Trigonal Cs2RbMg3H9 from first principles

This crystal was modelled from CsMgH3 (R-3m) by replacing 33.3% of the Cs by Rb in an ordered pattern.

Method
Our DFT code relaxed the cell in r2SCAN, with our DFT code's soft PAW datasets, plane waves to 500 eV, Gaussian smearing of 0.02 eV. That geometry also served for the hybrid HSE06 (VASP). A copy was also relaxed with PBEsol (our DFT code).

Computing times, on virtual CPUs of a shared Intel Xeon server
Method | k-points | One run
r2SCAN (our DFT code) | 6×6×6 | 2 min on 1 CPU
PBEsol (our DFT code) | 6×6×6 | 75 s on 1 CPU
r2SCAN+SOC (our DFT code) | 6×6×6 | 2 min on 2 CPUs
HSE06 (VASP) | 3×3×3 | not given
DD-RSH-CAM (VASP) | 3×3×3 | not given
One run is the wall time to compute the 15-atom cell from scratch, at fixed geometry with those k-points, plus any analysis of its bands, orbitals and charges, which differs between methods. One run of DD-RSH-CAM (VASP) leaves out the run for its permittivity.

Structure
The crystal is trigonal (R-3m). Its primitive cell in extended XYZ format, in Å:
15
Lattice="-6.1475 0 0 3.0738 -5.3239 0 3.0738 1.7746 7.3925" pbc="T T T"
H -3.074 0 0
H 1.537 -2.662 0
H -1.537 -2.662 0
H -1.801 -2.51 5.017
H 1.801 -1.04 2.375
H -3.074 -0.305 5.017
H 3.074 -3.245 2.375
H 1.801 -2.51 5.017
H -1.801 -1.04 2.375
Mg 3.074 -1.775 3.696
Mg -3.074 -1.775 1.005
Mg 3.074 -1.775 6.387
Rb 0 0 0
Cs 0 0 4.733
Cs 0 -3.549 2.66

Stability
At 0 K, r2SCAN finds no imaginary vibration at the zone centre.

Properties
Band gap (eV): r2SCAN gives 3.43, HSE06 gives 3.80, PBEsol gives 2.68
Formation energy (eV/atom): r2SCAN gives −0.334, PBEsol gives −0.282
Volume per atom (Å³): r2SCAN gives 16.13, PBEsol gives 15.60
Mean static permittivity: r2SCAN gives 7.9, PBEsol gives 8.4
Bulk modulus (GPa): PBEsol gives 25

In r2SCAN the gap is indirect; the valence edge is mainly H s; the conduction edge is mainly Mg s. The hybrid DD-RSH-CAM in the program VASP disagrees on the band gap, giving 5.03 eV.